Relaxed structures: AgInSe2

The amount of C in AgInSe2 was varied, by putting it in place of one Se atom in cells of 52, 28 and 16 atoms. In each cell the atoms and the lattice relaxed.

AgInSe2 (R-3m), relaxed in optPBE-vdW (VASP):
{"group": "R-3m", "cell": {"a": 4.034, "c": 20.032}, "sites": [["Ag", "3a", 0, 0, 0], ["In", "3b", 0, 0, 0.5], ["Se", "6c", 0, 0, 0.2477]]}

C substituting for Se in AgInSe2 (R-3m), 3.85% C, relaxed in r2SCAN (our DFT code):
{"group": "R3", "cell": {"a": 14.217, "c": 19.807}, "sites": [["Ag", "3a", 0, 0, 0.6169], ["Ag", "9b", 0.0239, 0.5905, 0.2827], ["Ag", "9b", 0.0345, 0.1292, 0.9299], ["Ag", "9b", 0.0991, 0.3566, 0.2831], ["Ag", "9b", 0.182, 0.1321, 0.2846], ["C", "3a", 0, 0, 0.8345], ["In", "3a", 0, 0, 0.1185], ["In", "9b", 0.0245, 0.5927, 0.7834], ["In", "9b", 0.051, 0.1816, 0.4499], ["In", "9b", 0.1016, 0.3606, 0.7822], ["In", "9b", 0.1633, 0.1166, 0.7863], ["Se", "3a", 0, 0, 0.3667], ["Se", "9b", 0.0143, 0.58, 0.0413], ["Se", "9b", 0.0257, 0.5881, 0.5333], ["Se", "9b", 0.0549, 0.1884, 0.6966], ["Se", "9b", 0.0561, 0.1826, 0.1974], ["Se", "9b", 0.1004, 0.3641, 0.5319], ["Se", "9b", 0.1085, 0.3625, 0.0381], ["Se", "9b", 0.1767, 0.1287, 0.5296], ["Se", "9b", 0.1779, 0.1256, 0.0374]]}

C substituting for Se in AgInSe2 (R-3m), 3.85% C, relaxed in PBEsol (our DFT code):
{"group": "R3", "cell": {"a": 14.091, "c": 19.422}, "sites": [["Ag", "3a", 0, 0, 0.1521], ["Ag", "9b", 0.023, 0.4326, 0.8197], ["Ag", "9b", 0.0493, 0.8677, 0.4842], ["Ag", "9b", 0.0996, 0.7436, 0.8202], ["Ag", "9b", 0.1295, 0.0365, 0.8404], ["C", "3a", 0, 0, 0.9335], ["In", "3a", 0, 0, 0.6504], ["In", "9b", 0.0275, 0.4347, 0.3207], ["In", "9b", 0.0467, 0.8835, 0.9834], ["In", "9b", 0.0986, 0.7402, 0.3192], ["In", "9b", 0.1821, 0.0511, 0.3189], ["Se", "3a", 0, 0, 0.4063], ["Se", "9b", 0.03, 0.4425, 0.0673], ["Se", "9b", 0.0324, 0.4345, 0.5681], ["Se", "9b", 0.0489, 0.8719, 0.2367], ["Se", "9b", 0.0527, 0.8748, 0.734], ["Se", "9b", 0.1009, 0.7541, 0.0636], ["Se", "9b", 0.1048, 0.7448, 0.5646], ["Se", "9b", 0.1833, 0.057, 0.5684], ["Se", "9b", 0.1893, 0.0563, 0.0765]]}

C substituting for Se in AgInSe2 (R-3m), 3.85% C, relaxed in optPBE-vdW (VASP):
{"group": "R3", "cell": {"a": 14.44, "c": 20.06}, "sites": [["Ag", "3a", 0, 0, 0.8481], ["Ag", "9b", 0.0229, 0.5902, 0.5134], ["Ag", "9b", 0.0339, 0.1291, 0.1605], ["Ag", "9b", 0.0985, 0.3565, 0.5136], ["Ag", "9b", 0.182, 0.1317, 0.5151], ["C", "3a", 0, 0, 0.0634], ["In", "3a", 0, 0, 0.3503], ["In", "9b", 0.0241, 0.5931, 0.0149], ["In", "9b", 0.0503, 0.1811, 0.6805], ["In", "9b", 0.101, 0.3615, 0.0121], ["In", "9b", 0.1636, 0.1174, 0.0167], ["Se", "3a", 0, 0, 0.5949], ["Se", "9b", 0.0128, 0.5774, 0.2721], ["Se", "9b", 0.0271, 0.5908, 0.7671], ["Se", "9b", 0.0575, 0.184, 0.4301], ["Se", "9b", 0.0579, 0.1917, 0.9241], ["Se", "9b", 0.0995, 0.367, 0.7632], ["Se", "9b", 0.1107, 0.3632, 0.268], ["Se", "9b", 0.1759, 0.1279, 0.7612], ["Se", "9b", 0.1776, 0.125, 0.2685]]}

C substituting for Se in AgInSe2 (R-3m), 3.85% C, relaxed in HSE06 (our DFT code):
{"group": "R3", "cell": {"a": 14.209, "c": 19.913}, "sites": [["Ag", "3a", 0, 0, 0.6173], ["Ag", "9b", 0.0255, 0.5915, 0.2828], ["Ag", "9b", 0.0332, 0.1317, 0.9309], ["Ag", "9b", 0.0986, 0.3565, 0.2833], ["Ag", "9b", 0.1818, 0.1316, 0.2842], ["C", "3a", 0, 0, 0.8331], ["In", "3a", 0, 0, 0.1181], ["In", "9b", 0.0237, 0.5924, 0.7831], ["In", "9b", 0.0513, 0.1809, 0.4497], ["In", "9b", 0.1016, 0.3611, 0.7818], ["In", "9b", 0.1638, 0.1175, 0.7876], ["Se", "3a", 0, 0, 0.3678], ["Se", "9b", 0.0125, 0.5785, 0.0434], ["Se", "9b", 0.0241, 0.588, 0.5315], ["Se", "9b", 0.0546, 0.1888, 0.6983], ["Se", "9b", 0.0563, 0.1827, 0.1951], ["Se", "9b", 0.0989, 0.364, 0.531], ["Se", "9b", 0.1097, 0.3637, 0.0395], ["Se", "9b", 0.176, 0.129, 0.5284], ["Se", "9b", 0.1772, 0.125, 0.0373]]}

C substituting for Se in AgInSe2 (R-3m), 7.14% C, relaxed in r2SCAN (our DFT code):
{"group": "R3", "cell": {"a": 10.382, "c": 19.629}, "sites": [["Ag", "3a", 0, 0, 0.7158], ["Ag", "9b", 0.0494, 0.81, 0.3828], ["Ag", "9b", 0.1744, 0.0332, 0.034], ["C", "3a", 0, 0, 0.9393], ["In", "3a", 0, 0, 0.219], ["In", "9b", 0.0382, 0.8257, 0.8854], ["In", "9b", 0.1437, 0.4247, 0.2159], ["Se", "3a", 0, 0, 0.4703], ["Se", "9b", 0.0359, 0.8001, 0.1395], ["Se", "9b", 0.0535, 0.8139, 0.6308], ["Se", "9b", 0.1351, 0.4204, 0.4638], ["Se", "9b", 0.1433, 0.4257, 0.9663]]}

C substituting for Se in AgInSe2 (R-3m), 7.14% C, relaxed in PBEsol (our DFT code):
{"group": "R3", "cell": {"a": 10.281, "c": 19.269}, "sites": [["Ag", "3a", 0, 0, 0.1409], ["Ag", "9b", 0.0325, 0.1739, 0.8241], ["Ag", "9b", 0.1431, 0.7155, 0.1408], ["C", "3a", 0, 0, 0.9166], ["In", "3a", 0, 0, 0.6381], ["In", "9b", 0.0534, 0.2427, 0.3074], ["In", "9b", 0.1583, 0.7033, 0.6393], ["Se", "3a", 0, 0, 0.3889], ["Se", "9b", 0.046, 0.2471, 0.0632], ["Se", "9b", 0.0516, 0.2416, 0.5542], ["Se", "9b", 0.1304, 0.7006, 0.3864], ["Se", "9b", 0.1479, 0.7215, 0.8897]]}

C substituting for Se in AgInSe2 (R-3m), 7.14% C, relaxed in optPBE-vdW (VASP):
{"group": "R3", "cell": {"a": 10.54, "c": 19.867}, "sites": [["Ag", "3a", 0, 0, 0.8587], ["Ag", "9b", 0.0493, 0.8107, 0.5257], ["Ag", "9b", 0.1745, 0.0334, 0.1763], ["C", "3a", 0, 0, 0.0806], ["In", "3a", 0, 0, 0.3622], ["In", "9b", 0.0367, 0.8246, 0.0273], ["In", "9b", 0.1443, 0.4245, 0.3592], ["Se", "3a", 0, 0, 0.6131], ["Se", "9b", 0.0344, 0.7985, 0.2822], ["Se", "9b", 0.0556, 0.8151, 0.7752], ["Se", "9b", 0.1337, 0.4185, 0.605], ["Se", "9b", 0.1439, 0.4248, 0.1108]]}

C substituting for Se in AgInSe2 (R-3m), 12.5% C, relaxed in r2SCAN (our DFT code):
16
Lattice="-3.8905 -6.7872 -0.0513 3.8905 -6.7872 -0.0513 -3.8905 -2.2122 6.6261" pbc="T T T"
Ag 1.942 -3.49 0.008
Ag -3.744 -6.797 0.055
Ag -0.153 -6.797 0.055
Se 0.03 -9.035 1.521
Se 1.942 -5.779 1.636
Se -0.035 -2.248 1.572
Se -1.948 -5.757 2.047
In -3.785 -11.327 3.348
In -0.111 -11.327 3.348
In -1.948 -1.193 3.335
In -1.948 -8.154 3.512
C -1.948 -10.316 4.173
Se -1.948 -3.431 4.936
Se -3.922 -6.967 5.002
Se 0.026 -6.967 5.002
Ag -1.948 -10.966 6.204

C substituting for Se in AgInSe2 (R-3m), 12.5% C, relaxed in PBEsol (our DFT code):
16
Lattice="-3.8387 -6.7261 -0.0402 3.8387 -6.7261 -0.0402 -3.8387 -2.2025 6.5506" pbc="T T T"
Ag 1.917 -3.466 -0.002
Ag -3.656 -6.734 0.063
Ag -0.188 -6.734 0.063
Se 0.002 -8.979 1.464
Se 1.917 -5.772 1.519
Se -0.008 -2.253 1.504
Se -1.922 -5.74 2.039
In -3.712 -11.228 3.312
In -0.132 -11.228 3.312
In -1.922 -1.187 3.282
In -1.922 -8.088 3.54
C -1.922 -10.231 4.163
Se -1.922 -3.399 4.925
Se -3.806 -13.604 4.97
Se -3.877 -6.878 5.01
Ag -1.922 -10.835 6.174

C substituting for Se in AgInSe2 (R-3m), 12.5% C, relaxed in optPBE-vdW (VASP):
16
Lattice="-3.937 -6.8931 -0.0568 3.937 -6.8931 -0.0568 -3.937 -2.2421 6.7296" pbc="T T T"
Ag -3.771 -6.904 0.049
Ag -0.172 -6.904 0.049
Ag 1.966 -3.544 -0.003
Se 0.014 -9.176 1.511
Se 1.966 -5.887 1.606
Se -0.02 -2.283 1.568
Se -1.971 -5.855 2.094
In -3.817 -11.491 3.376
In -0.126 -11.491 3.376
In -1.971 -1.207 3.378
In -1.971 -8.278 3.614
C -1.971 -10.479 4.241
Se -1.971 -3.477 5.028
Se -3.975 -7.065 5.109
Se 0.032 -7.065 5.109
Ag -1.971 -11.139 6.294

C substituting for Se in AgInSe2 (R-3m), 12.5% C, relaxed in r2SCAN+D3(BJ)-ATM (our DFT code):
16
Lattice="-3.8725 -6.7481 -0.0296 3.8725 -6.7481 -0.0296 -3.8725 -2.2204 6.5886" pbc="T T T"
Ag 1.933 -3.465 0.024
Ag -3.747 -6.769 0.062
Ag -0.131 -6.769 0.062
Se 0.025 -9.009 1.54
Se 1.933 -5.778 1.639
Se -0.031 -2.261 1.57
Se -1.939 -5.739 2.032
In -1.939 -1.189 3.325
In -3.771 -11.267 3.352
In -0.108 -11.267 3.352
In -1.939 -8.101 3.522
C -1.939 -10.258 4.183
Se -1.939 -3.401 4.914
Se -3.907 -6.908 5.013
Se 0.028 -6.908 5.013
Ag -1.939 -10.974 6.193
